Relaxed structures: Ga5Al3N8

The amount of In in Ga5Al3N8 was varied, by putting it in place of one Ga atom (site 2 of 5) in cells of 32 and 16 atoms. In each cell the atoms and the lattice relaxed.

Ga5Al3N8 (Pm), relaxed in HSE06:
{"group": "Pm", "cell": {"a": 5.105, "b": 3.154, "c": 10.924, "beta": 90.0}, "sites": [["Al", "1a", 0.0042, 0, 0.5869], ["Al", "1b", 0.0034, 0.5, 0.8301], ["Al", "1b", 0.5044, 0.5, 0.6666], ["Ga", "1a", 0.5008, 0, 0.4206], ["Ga", "1a", 0.5018, 0, 0.9128], ["Ga", "1a", 0, 0, 0.0806], ["Ga", "1b", 0.0005, 0.5, 0.3358], ["Ga", "1b", 0.4996, 0.5, 0.1666], ["N", "1a", 0.1177, 0, 0.9104], ["N", "1a", 0.1191, 0, 0.423], ["N", "1a", 0.6199, 0, 0.0812], ["N", "1a", 0.6291, 0, 0.589], ["N", "1b", 0.1199, 0.5, 0.1669], ["N", "1b", 0.1285, 0.5, 0.6663], ["N", "1b", 0.6201, 0.5, 0.3347], ["N", "1b", 0.6311, 0.5, 0.8285]]}

Ga5Al3N8 (Pm), relaxed in PBEsol:
{"group": "Pm", "cell": {"a": 5.117, "b": 3.156, "c": 10.928, "beta": 90.01}, "sites": [["Al", "1a", 0.0038, 0, 0.5867], ["Al", "1b", 0.0033, 0.5, 0.8305], ["Al", "1b", 0.5038, 0.5, 0.6665], ["Ga", "1a", 0.5005, 0, 0.4203], ["Ga", "1a", 0.5014, 0, 0.9131], ["Ga", "1a", 0.9999, 0, 0.0807], ["Ga", "1b", 0.0004, 0.5, 0.3355], ["Ga", "1b", 0.4994, 0.5, 0.1666], ["N", "1a", 0.1182, 0, 0.9109], ["N", "1a", 0.1196, 0, 0.4225], ["N", "1a", 0.6204, 0, 0.0814], ["N", "1a", 0.629, 0, 0.5887], ["N", "1b", 0.1204, 0.5, 0.1669], ["N", "1b", 0.1283, 0.5, 0.6663], ["N", "1b", 0.6207, 0.5, 0.3346], ["N", "1b", 0.631, 0.5, 0.8288]]}

Ga5Al3N8 (Pm), relaxed in r2SCAN:
{"group": "Pm", "cell": {"a": 5.112, "b": 3.154, "c": 10.924, "beta": 90.0}, "sites": [["Al", "1a", 0.0038, 0, 0.5869], ["Al", "1b", 0.0032, 0.5, 0.8303], ["Al", "1b", 0.5038, 0.5, 0.6665], ["Ga", "1a", 0.5006, 0, 0.4205], ["Ga", "1a", 0.5015, 0, 0.9129], ["Ga", "1a", 0, 0, 0.0806], ["Ga", "1b", 0.0005, 0.5, 0.3356], ["Ga", "1b", 0.4995, 0.5, 0.1666], ["N", "1a", 0.1178, 0, 0.9105], ["N", "1a", 0.1193, 0, 0.4229], ["N", "1a", 0.6203, 0, 0.0813], ["N", "1a", 0.6291, 0, 0.589], ["N", "1b", 0.1203, 0.5, 0.1669], ["N", "1b", 0.1284, 0.5, 0.6664], ["N", "1b", 0.6205, 0.5, 0.3346], ["N", "1b", 0.6313, 0.5, 0.8284]]}

In substituting for Ga (site 2 of 5) in Ga5Al3N8 (Pm), 10% In, relaxed in HSE06:
32
Lattice="-5.1372 -3.175 -0.0012 5.1372 -3.175 0.0012 0.0025 3.175 11.0068" pbc="T T T"
N -1.947 -3.175 0.895
Ga 0.001 -3.175 0.879
N 3.193 -3.175 0.851
Ga 0.001 0 0.875
N 0.623 -4.763 1.819
Ga -2.57 -1.57 1.789
N 0.623 -1.587 1.819
Ga 2.568 -1.605 1.79
N 3.208 -1.679 3.597
N -1.929 -1.496 3.596
Ga -0.006 -4.77 3.668
Ga -0.006 -1.58 3.668
Ga 2.57 -3.175 4.615
In -2.557 -3.175 4.656
N 0.59 -3.175 4.653
N 0.478 0 4.671
Al 0.059 -3.175 6.491
N -1.939 0 6.493
Al -0.016 0 6.479
N -1.84 -3.175 6.638
N 0.672 -1.573 7.346
N 0.672 1.573 7.346
Al -2.54 -1.584 7.383
Al 2.597 -1.591 7.385
N -1.885 -1.572 9.144
Al 0.023 -1.585 9.145
N 3.253 -1.603 9.145
Al 0.023 1.585 9.145
N -4.525 0 10.015
N 0.615 0 10.021
Ga 2.586 0 10.031
Ga -2.555 0 10.062

In substituting for Ga (site 2 of 5) in Ga5Al3N8 (Pm), 10% In, relaxed in PBEsol:
32
Lattice="-5.1491 -3.1772 -0.001 5.1491 -3.1772 0.001 0.0022 3.1772 11.0104" pbc="T T T"
N -1.949 -3.177 0.898
Ga 0 -3.177 0.881
N 3.203 -3.177 0.852
Ga -0.001 0 0.877
N 0.627 -4.767 1.819
Ga -2.577 -1.571 1.788
N 0.627 -1.588 1.819
Ga 2.572 -1.606 1.789
N 3.22 -1.683 3.595
N -1.929 -1.494 3.594
Ga -0.004 -4.772 3.666
Ga -0.004 -1.582 3.666
Ga 2.574 -3.177 4.615
In -2.565 -3.177 4.654
N 0.595 -3.177 4.65
N 0.477 0 4.669
Al 0.058 -3.177 6.491
N -1.945 0 6.493
Al -0.018 0 6.482
N -1.843 -3.177 6.642
N 0.672 -1.574 7.349
N 0.672 1.574 7.349
Al -2.55 -1.585 7.384
Al 2.599 -1.593 7.385
N -1.89 -1.573 9.15
Al 0.022 -1.586 9.152
N 3.259 -1.604 9.151
Al 0.022 1.586 9.152
N -4.533 0 10.023
N 0.619 0 10.028
Ga 2.589 0 10.036
Ga -2.564 0 10.069

In substituting for Ga (site 2 of 5) in Ga5Al3N8 (Pm), 10% In, relaxed in r2SCAN:
32
Lattice="-5.1449 -3.1751 -0.0011 5.1449 -3.1751 0.0011 0.0024 3.1751 11.0108" pbc="T T T"
N -1.948 -3.175 0.896
Ga 0 -3.175 0.88
N 3.2 -3.175 0.851
Ga 0 0 0.875
N 0.627 -4.764 1.819
Ga -2.574 -1.569 1.788
N 0.627 -1.587 1.819
Ga 2.571 -1.606 1.789
N 3.217 -1.684 3.593
N -1.928 -1.491 3.592
Ga -0.005 -4.771 3.667
Ga -0.005 -1.58 3.667
Ga 2.572 -3.175 4.616
In -2.56 -3.175 4.654
N 0.591 -3.175 4.656
N 0.476 0 4.673
Al 0.057 -3.175 6.494
N -1.942 0 6.496
Al -0.017 0 6.483
N -1.842 -3.175 6.645
Al -2.547 -1.584 7.386
N 0.672 -1.574 7.351
Al 2.598 -1.591 7.387
N 0.672 1.574 7.351
N -1.887 -1.572 9.147
N 3.258 -1.603 9.148
Al 0.022 -1.584 9.151
Al 0.022 1.584 9.151
N -4.531 0 10.02
N 0.616 0 10.025
Ga 2.588 0 10.036
Ga -2.561 0 10.068

In substituting for Ga (site 2 of 5) in Ga5Al3N8 (Pm), 20% In, relaxed in HSE06:
16
Lattice="0 -3.1902 0 -5.1671 0 -0.0016 -0.0035 0 -11.1093" pbc="T T T"
N -1.952 0 -10.256
Ga -5.168 0 -10.237
Ga -2.585 -1.595 -9.352
N -4.534 -1.595 -9.292
N -1.918 -1.595 -7.573
Ga -0.016 -1.595 -7.437
N -4.716 0 -6.395
In -2.581 0 -6.415
Al -5.153 0 -4.539
N -1.891 0 -4.4
N -4.486 -1.595 -3.683
Al -2.555 -1.595 -3.61
Al -5.144 -1.595 -1.872
N -1.89 -1.595 -1.859
N -4.545 0 -1.001
Ga -2.566 0 -0.971

In substituting for Ga (site 2 of 5) in Ga5Al3N8 (Pm), 20% In, relaxed in PBEsol:
16
Lattice="0 -3.1919 0 -5.1791 0 -0.0015 -0.0032 0 -11.1143" pbc="T T T"
N -1.954 0 -10.259
Ga -5.181 0 -10.24
Ga -2.592 -1.596 -9.359
N -4.541 -1.596 -9.297
N -1.916 -1.596 -7.582
Ga -0.012 -1.596 -7.443
N -4.728 0 -6.401
In -2.589 0 -6.419
Al -5.166 0 -4.542
N -1.894 0 -4.4
N -4.498 -1.596 -3.683
Al -2.566 -1.596 -3.613
Al -5.156 -1.596 -1.869
N -1.895 -1.596 -1.856
N -4.553 0 -0.997
Ga -2.575 0 -0.969

In substituting for Ga (site 2 of 5) in Ga5Al3N8 (Pm), 20% In, relaxed in r2SCAN:
16
Lattice="0 -3.19 0 -5.1749 0 -0.0014 -0.0029 0 -11.1197" pbc="T T T"
N -1.952 0 -10.267
Ga -5.175 0 -10.246
Ga -2.588 -1.595 -9.365
N -4.537 -1.595 -9.301
N -1.915 -1.595 -7.59
Ga -0.014 -1.595 -7.446
N -4.728 0 -6.399
In -2.584 0 -6.422
Al -5.163 0 -4.541
N -1.893 0 -4.398
N -4.494 -1.595 -3.683
Al -2.562 -1.595 -3.612
Al -5.152 -1.595 -1.871
N -1.892 -1.595 -1.86
N -4.551 0 -1
Ga -2.571 0 -0.97
